Relaxed structures: MgCO3

Biaxial strain was applied to MgCO3 in the (0001) plane. Positive strain is tensile. The atoms and the rest of the lattice relaxed, so that the only stress is the imposed one.

MgCO3 (R-3c), relaxed in PBE+D3 (Quantum ESPRESSO):
{"group": "R-3c", "cell": {"a": 4.671, "c": 15.097}, "sites": [["C", "6a", 0, 0, 0.25], ["Mg", "6b", 0, 0, 0], ["O", "18e", 0, 0.2771, 0.25]]}

MgCO3 (R-3c), relaxed in TPSS (VASP):
{"group": "R-3c", "cell": {"a": 4.667, "c": 15.055}, "sites": [["C", "6a", 0, 0, 0.25], ["Mg", "6b", 0, 0, 0], ["O", "18e", 0, 0.2779, 0.25]]}

MgCO3 (R-3c), relaxed in PBE+D4 (CP2K):
{"group": "R-3c", "cell": {"a": 4.695, "c": 15.161}, "sites": [["C", "6a", 0, 0, 0.25], ["Mg", "6b", 0, 0, 0], ["O", "18e", 0, 0.2773, 0.25]]}

MgCO3 (R-3c), -1% biaxial strain in the (0001) plane, relaxed in PBEsol (VASP):
{"group": "R-3c", "cell": {"a": 4.602, "c": 15.008}, "sites": [["C", "6a", 0, 0, 0.25], ["Mg", "6b", 0, 0, 0], ["O", "18e", 0, 0.2805, 0.75]]}

MgCO3 (R-3c), -1% biaxial strain in the (0001) plane, relaxed in TPSS (VASP):
{"group": "R-3c", "cell": {"a": 4.622, "c": 15.176}, "sites": [["C", "6a", 0, 0, 0.25], ["Mg", "6b", 0, 0, 0], ["O", "18e", 0, 0.2803, 0.25]]}

MgCO3 (R-3c), -1% biaxial strain in the (0001) plane, relaxed in PBE+D4 (CP2K):
{"group": "R-3c", "cell": {"a": 4.649, "c": 15.286}, "sites": [["C", "6a", 0, 0, 0.25], ["Mg", "6b", 0, 0, 0], ["O", "18e", 0, 0.2796, 0.25]]}

MgCO3 (R-3c), -0.5% biaxial strain in the (0001) plane, relaxed in PBEsol (VASP):
{"group": "R-3c", "cell": {"a": 4.625, "c": 14.945}, "sites": [["C", "6a", 0, 0, 0.25], ["Mg", "6b", 0, 0, 0], ["O", "18e", 0, 0.2793, 0.75]]}

MgCO3 (R-3c), -0.5% biaxial strain in the (0001) plane, relaxed in TPSS (VASP):
{"group": "R-3c", "cell": {"a": 4.645, "c": 15.117}, "sites": [["C", "6a", 0, 0, 0.25], ["Mg", "6b", 0, 0, 0], ["O", "18e", 0, 0.2791, 0.75]]}

MgCO3 (R-3c), -0.5% biaxial strain in the (0001) plane, relaxed in PBE+D4 (CP2K):
{"group": "R-3c", "cell": {"a": 4.672, "c": 15.221}, "sites": [["C", "6a", 0, 0, 0.25], ["Mg", "6b", 0, 0, 0], ["O", "18e", 0, 0.2784, 0.75]]}

MgCO3 (R-3c), +0.5% biaxial strain in the (0001) plane, relaxed in PBEsol (VASP):
{"group": "R-3c", "cell": {"a": 4.672, "c": 14.824}, "sites": [["C", "6a", 0, 0, 0.25], ["Mg", "6b", 0, 0, 0], ["O", "18e", 0, 0.2769, 0.75]]}

MgCO3 (R-3c), +0.5% biaxial strain in the (0001) plane, relaxed in TPSS (VASP):
{"group": "R-3c", "cell": {"a": 4.692, "c": 15.002}, "sites": [["C", "6a", 0, 0, 0.25], ["Mg", "6b", 0, 0, 0], ["O", "18e", 0, 0.2767, 0.25]]}

MgCO3 (R-3c), +0.5% biaxial strain in the (0001) plane, relaxed in PBE+D4 (CP2K):
{"group": "R-3c", "cell": {"a": 4.719, "c": 15.099}, "sites": [["C", "6a", 0, 0, 0.25], ["Mg", "6b", 0, 0, 0], ["O", "18e", 0, 0.2761, 0.25]]}

MgCO3 (R-3c), +1% biaxial strain in the (0001) plane, relaxed in PBEsol (VASP):
{"group": "R-3c", "cell": {"a": 4.695, "c": 14.766}, "sites": [["C", "6a", 0, 0, 0.25], ["Mg", "6b", 0, 0, 0], ["O", "18e", 0, 0.2757, 0.75]]}

MgCO3 (R-3c), +1% biaxial strain in the (0001) plane, relaxed in PBE+D3 (Quantum ESPRESSO):
{"group": "R-3c", "cell": {"a": 4.718, "c": 14.988}, "sites": [["C", "6a", 0, 0, 0.25], ["Mg", "6b", 0, 0, 0], ["O", "18e", 0, 0.2747, 0.25]]}

MgCO3 (R-3c), +1% biaxial strain in the (0001) plane, relaxed in TPSS (VASP):
{"group": "R-3c", "cell": {"a": 4.715, "c": 14.948}, "sites": [["C", "6a", 0, 0, 0.25], ["Mg", "6b", 0, 0, 0], ["O", "18e", 0, 0.2755, 0.75]]}

MgCO3 (R-3c), +1% biaxial strain in the (0001) plane, relaxed in PBE+D4 (CP2K):
{"group": "R-3c", "cell": {"a": 4.743, "c": 15.041}, "sites": [["C", "6a", 0, 0, 0.25], ["Mg", "6b", 0, 0, 0], ["O", "18e", 0, 0.2749, 0.25]]}

MgCO3 (R-3c), +1% biaxial strain in the (0001) plane, other dimensions held, relaxed in PBEsol (VASP):
{"group": "R-3c", "cell": {"a": 4.695, "c": 14.884}, "sites": [["C", "6a", 0, 0, 0.25], ["Mg", "6b", 0, 0, 0], ["O", "18e", 0, 0.2758, 0.75]]}

MgCO3 (R-3c), +1% biaxial strain in the (0001) plane, other dimensions held, relaxed in TPSS (VASP):
{"group": "R-3c", "cell": {"a": 4.715, "c": 15.058}, "sites": [["C", "6a", 0, 0, 0.25], ["Mg", "6b", 0, 0, 0], ["O", "18e", 0, 0.2756, 0.75]]}

MgCO3 (R-3c), +1% biaxial strain in the (0001) plane, other dimensions held, relaxed in PBE+D4 (CP2K):
{"group": "R-3c", "cell": {"a": 4.743, "c": 15.161}, "sites": [["C", "6a", 0, 0, 0.25], ["Mg", "6b", 0, 0, 0], ["O", "18e", 0, 0.275, 0.25]]}
